Relaxed structures: BiSbTe3

In BiSbTe3, every Te atom was replaced by S or Se. Each began in the structure of BiSbTe3, and the atoms and the lattice relaxed within its symmetry.

BiSbTe3 (P21/m), relaxed in HSE06 (our DFT code):
{"group": "P2_1/m", "cell": {"a": 7.556, "b": 4.311, "c": 11.459, "beta": 101.59}, "sites": [["Bi", "2e", 0.1331, 0.75, 0.1445], ["Sb", "2e", 0.2659, 0.75, 0.4977], ["Te", "2e", 0.0387, 0.25, 0.3356], ["Te", "2e", 0.2499, 0.25, 0.986], ["Te", "2e", 0.469, 0.25, 0.656]]}

BiSbTe3 (P21/m), relaxed in optB88-vdW (CP2K):
{"group": "P2_1/m", "cell": {"a": 7.615, "b": 4.402, "c": 11.454, "beta": 100.12}, "sites": [["Bi", "2e", 0.1407, 0.75, 0.1418], ["Sb", "2e", 0.268, 0.75, 0.502], ["Te", "2e", 0.0396, 0.25, 0.3361], ["Te", "2e", 0.2544, 0.25, 0.976], ["Te", "2e", 0.4603, 0.25, 0.6654]]}

BiSbS3 (P21/m), relaxed in HSE06 (our DFT code):
{"group": "P2_1/m", "cell": {"a": 6.139, "b": 3.927, "c": 11.211, "beta": 99.36}, "sites": [["Bi", "2e", 0.195, 0.75, 0.1251], ["S", "2e", 0.088, 0.25, 0.297], ["S", "2e", 0.2235, 0.25, 0.9549], ["S", "2e", 0.4158, 0.25, 0.616], ["Sb", "2e", 0.2354, 0.75, 0.4624]]}

BiSbS3 (P21/m), relaxed in PBEsol (our DFT code):
{"group": "P2_1/m", "cell": {"a": 5.814, "b": 3.908, "c": 10.928, "beta": 97.49}, "sites": [["Bi", "2e", 0.2211, 0.75, 0.123], ["S", "2e", 0.0836, 0.25, 0.2945], ["S", "2e", 0.2335, 0.25, 0.9468], ["S", "2e", 0.4018, 0.25, 0.6216], ["Sb", "2e", 0.2261, 0.75, 0.4643]]}

BiSbS3 (P21/m), relaxed in r2SCAN (our DFT code):
{"group": "P2_1/m", "cell": {"a": 6.049, "b": 3.941, "c": 11.235, "beta": 98.59}, "sites": [["Bi", "2e", 0.2035, 0.75, 0.1231], ["S", "2e", 0.0897, 0.25, 0.2944], ["S", "2e", 0.2263, 0.25, 0.9516], ["S", "2e", 0.4075, 0.25, 0.6161], ["Sb", "2e", 0.2333, 0.75, 0.4604]]}

BiSbSe3 (P21/m), relaxed in HSE06 (our DFT code):
{"group": "P2_1/m", "cell": {"a": 7.19, "b": 4.068, "c": 10.849, "beta": 99.86}, "sites": [["Bi", "2e", 0.1464, 0.75, 0.1384], ["Sb", "2e", 0.2655, 0.75, 0.494], ["Se", "2e", 0.0638, 0.25, 0.3312], ["Se", "2e", 0.2275, 0.25, 0.9673], ["Se", "2e", 0.4671, 0.25, 0.6462]]}

BiSbSe3 (P21/m), relaxed in optB88-vdW (CP2K):
{"group": "P2_1/m", "cell": {"a": 7.094, "b": 4.152, "c": 10.751, "beta": 97.93}, "sites": [["Bi", "2e", 0.1491, 0.75, 0.1389], ["Sb", "2e", 0.2646, 0.75, 0.5088], ["Se", "2e", 0.0558, 0.25, 0.3356], ["Se", "2e", 0.2415, 0.25, 0.9645], ["Se", "2e", 0.4562, 0.25, 0.6595]]}
